Relaxed structures: Y2Sc3In3N8

In Y2Sc3In3N8, one N atom in 16 (site 3 of 5) was replaced by P or Ge. All runs used one cell of 32 atoms, in which the atoms and the lattice relaxed.

Y2Sc3In3N8 (C2/m), relaxed in r2SCAN:
{"group": "C2/m", "cell": {"a": 10.369, "b": 4.682, "c": 9.384, "beta": 116.69}, "sites": [["In", "2d", 0, 0.5, 0.5], ["In", "4i", 0.2498, 0, 0.1261], ["N", "2a", 0, 0, 0], ["N", "2c", 0, 0, 0.5], ["N", "4i", 0.0071, 0.5, 0.2432], ["N", "4i", 0.2429, 0.5, 0.1274], ["N", "4i", 0.2458, 0.5, 0.6156], ["Sc", "2b", 0, 0.5, 0], ["Sc", "4i", 0.2491, 0.5, 0.3757], ["Y", "4i", 0.002, 0, 0.7513]]}

Y2Sc3In3N8 (C2/m), relaxed in PBEsol:
{"group": "C2/m", "cell": {"a": 10.318, "b": 4.654, "c": 9.338, "beta": 116.68}, "sites": [["In", "2d", 0, 0.5, 0.5], ["In", "4i", 0.2499, 0, 0.1264], ["N", "2a", 0, 0, 0], ["N", "2c", 0, 0, 0.5], ["N", "4i", 0.0084, 0.5, 0.2425], ["N", "4i", 0.2432, 0.5, 0.1283], ["N", "4i", 0.2468, 0.5, 0.6152], ["Sc", "2b", 0, 0.5, 0], ["Sc", "4i", 0.249, 0.5, 0.3759], ["Y", "4i", 0.0022, 0, 0.7514]]}

Y2Sc3In3N8 (C2/m), relaxed in r2SCAN+D3(BJ):
{"group": "C2/m", "cell": {"a": 10.333, "b": 4.665, "c": 9.348, "beta": 116.68}, "sites": [["In", "2d", 0, 0.5, 0.5], ["In", "4i", 0.2498, 0, 0.1262], ["N", "2a", 0, 0, 0], ["N", "2c", 0, 0, 0.5], ["N", "4i", 0.0071, 0.5, 0.2433], ["N", "4i", 0.2429, 0.5, 0.1273], ["N", "4i", 0.2458, 0.5, 0.6157], ["Sc", "2b", 0, 0.5, 0], ["Sc", "4i", 0.2491, 0.5, 0.3757], ["Y", "4i", 0.002, 0, 0.7513]]}

Y2Sc3In3N8 (started in C2/m), relaxed in r2SCAN0:
{"group": "P-1", "cell": {"a": 4.66, "b": 5.656, "c": 8.71, "alpha": 89.44, "beta": 74.48, "gamma": 65.68}, "sites": [["In", "1g", 0, 0.5, 0.5], ["In", "2i", 0.1239, 0.6261, 0.1261], ["N", "1a", 0, 0, 0], ["N", "1h", 0.5, 0.5, 0.5], ["N", "2i", 0.1291, 0.1257, 0.616], ["N", "2i", 0.2624, 0.2316, 0.2435], ["N", "2i", 0.384, 0.3586, 0.8732], ["Sc", "1d", 0.5, 0, 0], ["Sc", "2i", 0.3736, 0.877, 0.3756], ["Y", "2i", 0.2506, 0.7474, 0.7513]]}

Y2Sc3In3N8 (C2/m), relaxed in HSE06:
{"group": "C2/m", "cell": {"a": 10.332, "b": 4.669, "c": 9.357, "beta": 116.72}, "sites": [["In", "2d", 0, 0.5, 0.5], ["In", "4i", 0.25, 0.5, 0.8738], ["N", "2a", 0, 0, 0], ["N", "2c", 0, 0, 0.5], ["N", "4i", 0.0066, 0.5, 0.243], ["N", "4i", 0.243, 0.5, 0.1275], ["N", "4i", 0.2457, 0.5, 0.6156], ["Sc", "2b", 0, 0.5, 0], ["Sc", "4i", 0.2492, 0.5, 0.3758], ["Y", "4i", 0.002, 0, 0.7514]]}

P substituting for N (site 3 of 5) in Y2Sc3In3N8 (C2/m), 1 in 16, relaxed in r2SCAN:
32
Lattice="-5.258 2.349 0.0288 5.265 7.0625 -0.0415 -0.9547 -2.3422 -8.5457" pbc="T T T"
N -0.975 2.36 -8.506
In -4.118 -0.001 -7.459
N 1.048 4.719 -7.523
N -4.214 2.36 -7.444
In 1.133 2.378 -7.417
Y 3.248 4.735 -6.639
N -1.918 0.024 -6.511
N -1.928 4.704 -6.521
Y -2.067 2.357 -6.443
Sc -0.121 4.726 -5.379
Sc 0.002 0.002 -5.349
N 0.02 2.316 -5.273
N 0.057 7.113 -5.303
In -3.068 0.137 -4.319
N -3.105 2.356 -4.262
P 2.157 4.713 -4.297
In -3.141 4.576 -4.205
N -0.971 0.048 -3.279
N -1.001 4.662 -3.262
Sc -0.953 2.361 -3.203
Sc -0.824 7.049 -3.186
Y -4.142 2.356 -2.08
N 0.967 2.339 -2.041
Y 1.066 4.691 -1.955
N 0.984 7.071 -2.044
In 3.18 7.048 -1.177
N -1.995 2.352 -1.079
In -2.092 4.713 -1.065
N 3.265 4.707 -1.07
N -5.234 2.353 -0.017
Sc 0.002 2.353 -0.003
Sc 0.005 7.059 -0.01

P substituting for N (site 3 of 5) in Y2Sc3In3N8 (C2/m), 1 in 16, relaxed in PBEsol:
32
Lattice="-5.2318 2.334 0.0275 5.2402 7.0205 -0.0403 -0.9521 -2.3281 -8.5013" pbc="T T T"
N -0.972 2.347 -8.461
N 1.039 4.691 -7.473
In -4.102 -0.002 -7.416
N -4.197 2.345 -7.397
In 1.123 2.364 -7.373
Y 3.226 4.707 -6.607
N -1.894 0.024 -6.484
N -1.911 4.675 -6.493
Y -2.062 2.343 -6.41
Sc -0.001 0.001 -5.319
Sc -0.122 4.697 -5.348
N 0.041 7.067 -5.271
N 0.004 2.306 -5.239
In -3.054 0.137 -4.296
P 2.146 4.685 -4.274
N -3.09 2.342 -4.24
In -3.126 4.546 -4.184
N -0.952 0.043 -3.268
Sc -0.947 2.348 -3.189
N -0.98 4.636 -3.25
Sc -0.817 7.007 -3.172
Y -4.117 2.34 -2.07
N 0.946 2.325 -2.024
N 0.972 7.028 -2.027
Y 1.066 4.663 -1.941
In 3.169 7.005 -1.175
N -1.982 2.338 -1.083
In -2.078 4.685 -1.064
N 3.253 4.678 -1.075
N -5.208 2.336 -0.019
Sc 0.002 2.339 -0.003
Sc 0.006 7.016 -0.01

P substituting for N (site 3 of 5) in Y2Sc3In3N8 (C2/m), 1 in 16, relaxed in r2SCAN+D3(BJ):
32
Lattice="-5.2381 2.3404 0.0265 5.2457 7.0382 -0.038 -0.9552 -2.3352 -8.5096" pbc="T T T"
N -0.976 2.352 -8.469
N 1.04 4.701 -7.488
In -4.106 -0.002 -7.425
N -4.203 2.351 -7.413
In 1.125 2.368 -7.386
Y 3.233 4.717 -6.607
N -1.916 0.023 -6.482
N -1.929 4.686 -6.49
Y -2.064 2.347 -6.414
Sc -0.12 4.706 -5.356
Sc 0 0.001 -5.327
N 0.018 2.309 -5.251
N 0.055 7.087 -5.281
In -3.061 0.134 -4.295
P 2.147 4.696 -4.277
N -3.095 2.347 -4.244
In -3.129 4.56 -4.194
N -0.969 0.045 -3.264
Sc -0.952 2.353 -3.188
N -0.998 4.646 -3.246
Sc -0.824 7.027 -3.17
Y -4.126 2.348 -2.075
N 0.965 2.331 -2.033
N 0.985 7.047 -2.037
Y 1.061 4.675 -1.946
In 3.17 7.024 -1.167
N -1.986 2.343 -1.075
In -2.084 4.697 -1.064
N 3.254 4.691 -1.065
N -5.213 2.343 -0.02
Sc 0.002 2.345 -0.003
Sc 0.006 7.034 -0.009

P substituting for N (site 3 of 5) in Y2Sc3In3N8 (C2/m), 1 in 16, relaxed in r2SCAN0:
32
Lattice="-5.2261 2.3386 0.0301 5.2329 7.0308 -0.0421 -0.9467 -2.3323 -8.4984" pbc="T T T"
N -0.967 2.348 -8.46
N 1.042 4.696 -7.482
In -4.089 -0.001 -7.415
N -4.187 2.35 -7.406
In 1.13 2.366 -7.376
Y 3.231 4.714 -6.601
N -1.922 0.024 -6.47
N -1.929 4.682 -6.48
Y -2.052 2.345 -6.407
Sc -0.115 4.705 -5.357
Sc 0.008 0.001 -5.321
N 0.068 7.082 -5.279
N 0.031 2.303 -5.249
In -3.048 0.135 -4.294
P 2.145 4.692 -4.273
N -3.085 2.345 -4.237
In -3.121 4.556 -4.18
N -0.975 0.049 -3.255
Sc -0.951 2.352 -3.183
N -1.005 4.64 -3.237
Sc -0.821 7.017 -3.16
Y -4.118 2.346 -2.067
N 0.979 2.329 -2.034
N 0.992 7.04 -2.037
Y 1.058 4.669 -1.946
In 3.16 7.017 -1.171
N -1.983 2.341 -1.068
In -2.08 4.692 -1.06
N 3.248 4.687 -1.065
N -5.202 2.343 -0.015
Sc 0.002 2.342 -0.003
Sc 0.005 7.027 -0.009

P substituting for N (site 3 of 5) in Y2Sc3In3N8 (C2/m), 1 in 16, relaxed in HSE06:
32
Lattice="-5.2386 2.3427 0.0313 5.2457 7.0439 -0.0444 -0.9468 -2.3357 -8.5199" pbc="T T T"
N -0.967 2.353 -8.482
N 1.047 4.706 -7.498
In -4.097 -0.001 -7.432
N -4.195 2.355 -7.419
In 1.135 2.372 -7.391
Y 3.239 4.723 -6.621
N -1.915 0.024 -6.491
N -1.922 4.691 -6.502
Y -2.055 2.351 -6.425
Sc -0.117 4.715 -5.368
Sc 0.008 0.001 -5.333
N 0.024 2.308 -5.258
N 0.061 7.095 -5.289
In -3.052 0.137 -4.309
P 2.151 4.701 -4.285
N -3.091 2.35 -4.248
In -3.129 4.563 -4.186
N -0.967 0.049 -3.268
N -0.997 4.649 -3.25
Sc -0.951 2.357 -3.194
Sc -0.819 7.029 -3.172
Y -4.127 2.349 -2.07
N 0.972 2.333 -2.035
N 0.986 7.053 -2.037
Y 1.064 4.678 -1.95
In 3.168 7.029 -1.179
N -1.987 2.345 -1.077
In -2.084 4.701 -1.063
N 3.256 4.696 -1.073
N -5.215 2.348 -0.013
Sc 0.002 2.347 -0.003
Sc 0.005 7.04 -0.01

Ge substituting for N (site 3 of 5) in Y2Sc3In3N8 (C2/m), 1 in 16, spin-polarized, relaxed in r2SCAN:
32
Lattice="-5.2793 2.3495 -0.0008 5.285 7.0612 -0.0239 -1.0016 -2.331 -8.5973" pbc="T T T"
N -1.001 2.365 -8.558
N 1 4.746 -7.59
In -4.177 0.019 -7.537
N -4.266 2.352 -7.519
In 1.096 2.383 -7.429
Y 3.196 4.757 -6.72
N -1.963 0.039 -6.577
N -1.985 4.714 -6.598
Y -2.111 2.366 -6.494
Sc -0.056 0.001 -5.366
Sc -0.191 4.782 -5.449
N -0.038 2.284 -5.32
N -0.05 7.12 -5.335
In -3.084 0.161 -4.368
N -3.139 2.362 -4.305
Ge 2.143 4.718 -4.317
In -3.194 4.562 -4.243
N -0.961 0.091 -3.29
N -0.943 4.665 -3.3
Sc -0.943 2.373 -3.244
Sc -0.802 7.003 -3.186
Y -4.167 2.358 -2.117
N 0.965 2.335 -2.033
N 0.992 7.071 -2.036
Y 1.09 4.678 -1.913
In 3.19 7.052 -1.205
N -2.012 2.372 -1.092
In -2.101 4.704 -1.074
N 3.286 4.69 -1.044
N 0.002 0.01 -0.052
Sc 0.001 2.353 -0.006
Sc 0.004 7.058 -0.019

Ge substituting for N (site 3 of 5) in Y2Sc3In3N8 (C2/m), 1 in 16, spin-polarized, relaxed in PBEsol:
32
Lattice="-5.2538 2.3284 0.0124 5.2691 7.0196 -0.0394 -0.9771 -2.3144 -8.5549" pbc="T T T"
N -0.976 2.357 -8.515
In -4.142 0.014 -7.489
N -4.229 2.336 -7.463
N 1.016 4.714 -7.533
In 1.106 2.377 -7.381
Y 3.202 4.733 -6.706
N -1.915 0.041 -6.552
N -1.945 4.683 -6.575
Y -2.089 2.354 -6.461
Sc -0.184 4.748 -5.414
Sc -0.037 0.004 -5.34
N -0.039 2.275 -5.285
N -0.037 7.063 -5.304
In -3.045 0.159 -4.357
N -3.112 2.344 -4.278
Ge 2.15 4.69 -4.304
In -3.178 4.529 -4.199
N -0.93 0.084 -3.283
N -0.917 4.645 -3.291
Sc -0.932 2.356 -3.228
Sc -0.77 6.96 -3.181
Y -4.134 2.334 -2.095
N 0.946 2.319 -2.016
N 0.991 7.025 -2.02
Y 1.098 4.646 -1.902
In 3.194 7.002 -1.226
N -1.994 2.352 -1.093
In -2.082 4.674 -1.067
N 3.284 4.666 -1.074
N 0.007 0.003 -0.054
Sc 0.004 2.337 -0.007
Sc 0.012 7.011 -0.02

Ge substituting for N (site 3 of 5) in Y2Sc3In3N8 (C2/m), 1 in 16, spin-polarized, relaxed in r2SCAN+D3(BJ):
32
Lattice="-5.259 2.3409 -0.0031 5.2661 7.0387 -0.0199 -1.0025 -2.3249 -8.5564" pbc="T T T"
N -1.004 2.357 -8.517
N 0.994 4.727 -7.551
In -4.166 0.016 -7.497
N -4.256 2.345 -7.483
In 1.088 2.375 -7.396
Y 3.185 4.739 -6.681
N -1.983 4.696 -6.563
N -1.961 0.038 -6.544
Y -2.109 2.356 -6.463
Sc -0.191 4.755 -5.419
Sc -0.056 0.002 -5.343
N -0.041 2.28 -5.295
N -0.047 7.098 -5.311
In -3.078 0.159 -4.345
N -3.129 2.353 -4.286
Ge 2.134 4.702 -4.294
In -3.18 4.547 -4.226
N -0.958 0.085 -3.273
N -0.945 4.647 -3.28
Sc -0.944 2.363 -3.225
Sc -0.801 6.99 -3.172
Y -4.149 2.35 -2.108
N 0.962 2.327 -2.024
N 0.991 7.048 -2.028
Y 1.082 4.664 -1.907
In 3.179 7.028 -1.192
N -2.002 2.361 -1.088
In -2.092 4.69 -1.074
N 3.273 4.677 -1.037
N 0.005 0.008 -0.051
Sc 0.002 2.345 -0.006
Sc 0.005 7.035 -0.017

Ge substituting for N (site 3 of 5) in Y2Sc3In3N8 (C2/m), 1 in 16, spin-polarized, relaxed in r2SCAN0:
32
Lattice="-5.2463 2.3404 -0.001 5.25 7.0296 -0.0252 -0.9944 -2.3192 -8.5458" pbc="T T T"
N -0.994 2.354 -8.508
In -4.151 0.023 -7.49
N -4.241 2.345 -7.478
N 0.988 4.726 -7.543
In 1.088 2.373 -7.381
Y 3.175 4.738 -6.679
N -1.987 4.697 -6.556
N -1.972 0.041 -6.532
Y -2.096 2.358 -6.457
Sc -0.189 4.765 -5.428
Sc -0.05 0.002 -5.336
N -0.029 2.27 -5.295
N -0.04 7.094 -5.314
In -3.064 0.162 -4.348
N -3.119 2.353 -4.28
Ge 2.129 4.698 -4.292
In -3.175 4.544 -4.212
N -0.964 0.096 -3.264
N -0.949 4.641 -3.271
Sc -0.943 2.364 -3.223
Sc -0.8 6.971 -3.157
Y -4.142 2.348 -2.103
N 0.98 2.324 -2.027
N 0.998 7.039 -2.029
Y 1.083 4.657 -1.905
In 3.17 7.022 -1.203
N -1.998 2.361 -1.082
In -2.088 4.683 -1.07
N 3.269 4.67 -1.041
N 0.001 0.012 -0.051
Sc 0.001 2.343 -0.007
Sc 0.003 7.028 -0.02

Ge substituting for N (site 3 of 5) in Y2Sc3In3N8 (C2/m), 1 in 16, spin-polarized, relaxed in HSE06:
32
Lattice="-5.2586 2.3453 0.0029 5.2602 7.0394 -0.0327 -0.9882 -2.3195 -8.5796" pbc="T T T"
N -0.984 2.36 -8.539
N 0.989 4.74 -7.566
In -4.152 0.028 -7.524
N -4.242 2.349 -7.503
In 1.092 2.38 -7.399
Y 3.177 4.75 -6.722
N -1.959 0.045 -6.564
N -1.981 4.708 -6.593
Y -2.095 2.366 -6.482
Sc -0.188 4.792 -5.458
Sc -0.052 -0.002 -5.35
N -0.032 2.272 -5.311
N -0.055 7.103 -5.331
In -3.065 0.167 -4.369
N -3.123 2.359 -4.296
Ge 2.136 4.706 -4.314
In -3.181 4.551 -4.222
N -0.955 0.101 -3.283
N -0.931 4.655 -3.294
Sc -0.936 2.375 -3.244
Sc -0.798 6.965 -3.166
Y -4.151 2.353 -2.109
N 0.972 2.328 -2.031
N 0.996 7.05 -2.031
Y 1.095 4.662 -1.905
In 3.181 7.032 -1.229
N -2.004 2.369 -1.089
In -2.094 4.691 -1.067
N 3.284 4.672 -1.062
N -0.003 0.013 -0.056
Sc 0 2.346 -0.007
Sc 0.001 7.038 -0.022
